Relaxed structures: TiHfCN

In TiHfCN, every Ti atom was replaced by Zr, Nb or Ta. Each began in the structure of TiHfCN, and the atoms and the lattice relaxed within its symmetry.

TiHfCN (P4/mmm), relaxed in AM05 (VASP):
{"group": "P4/mmm", "cell": {"a": 3.105, "c": 4.441}, "sites": [["C", "1b", 0, 0, 0.5], ["Hf", "1a", 0, 0, 0], ["N", "1c", 0.5, 0.5, 0], ["Ti", "1d", 0.5, 0.5, 0.5]]}

ZrHfCN (P4/mmm), relaxed in AM05 (VASP):
{"group": "P4/mmm", "cell": {"a": 3.237, "c": 4.573}, "sites": [["C", "1b", 0, 0, 0.5], ["Hf", "1a", 0, 0, 0], ["N", "1c", 0.5, 0.5, 0], ["Zr", "1d", 0.5, 0.5, 0.5]]}

NbHfCN (P4/mmm), relaxed in PBEsol (our DFT code):
{"group": "P4/mmm", "cell": {"a": 3.158, "c": 4.507}, "sites": [["C", "1b", 0, 0, 0.5], ["Hf", "1a", 0, 0, 0], ["N", "1c", 0.5, 0.5, 0], ["Nb", "1d", 0.5, 0.5, 0.5]]}

NbHfCN (P4/mmm), relaxed in AM05 (VASP):
{"group": "P4/mmm", "cell": {"a": 3.149, "c": 4.498}, "sites": [["C", "1b", 0, 0, 0.5], ["Hf", "1a", 0, 0, 0], ["N", "1c", 0.5, 0.5, 0], ["Nb", "1d", 0.5, 0.5, 0.5]]}

TaHfCN (P4/mmm), relaxed in AM05 (VASP):
{"group": "P4/mmm", "cell": {"a": 3.148, "c": 4.485}, "sites": [["C", "1b", 0, 0, 0.5], ["Hf", "1a", 0, 0, 0], ["N", "1c", 0.5, 0.5, 0], ["Ta", "1d", 0.5, 0.5, 0.5]]}

TaHfCN (P4/mmm), relaxed in r2SCAN (our DFT code):
{"group": "P4/mmm", "cell": {"a": 3.171, "c": 4.52}, "sites": [["C", "1b", 0, 0, 0.5], ["Hf", "1a", 0, 0, 0], ["N", "1c", 0.5, 0.5, 0], ["Ta", "1d", 0.5, 0.5, 0.5]]}

ZrHfCN (P4/mmm), held on the lattice of TiHfCN, relaxed in PBEsol (our DFT code):
{"group": "P4/mmm", "cell": {"a": 3.113, "c": 4.445}, "sites": [["C", "1b", 0, 0, 0.5], ["Hf", "1a", 0, 0, 0], ["N", "1c", 0.5, 0.5, 0], ["Zr", "1d", 0.5, 0.5, 0.5]]}

ZrHfCN (P4/mmm), held on the lattice of TiHfCN, relaxed in AM05 (VASP):
{"group": "P4/mmm", "cell": {"a": 3.105, "c": 4.441}, "sites": [["C", "1b", 0, 0, 0.5], ["Hf", "1a", 0, 0, 0], ["N", "1c", 0.5, 0.5, 0], ["Zr", "1d", 0.5, 0.5, 0.5]]}

ZrHfCN (P4/mmm), held on the lattice of TiHfCN, relaxed in r2SCAN (our DFT code):
{"group": "P4/mmm", "cell": {"a": 3.132, "c": 4.478}, "sites": [["C", "1b", 0, 0, 0.5], ["Hf", "1a", 0, 0, 0], ["N", "1c", 0.5, 0.5, 0], ["Zr", "1d", 0.5, 0.5, 0.5]]}
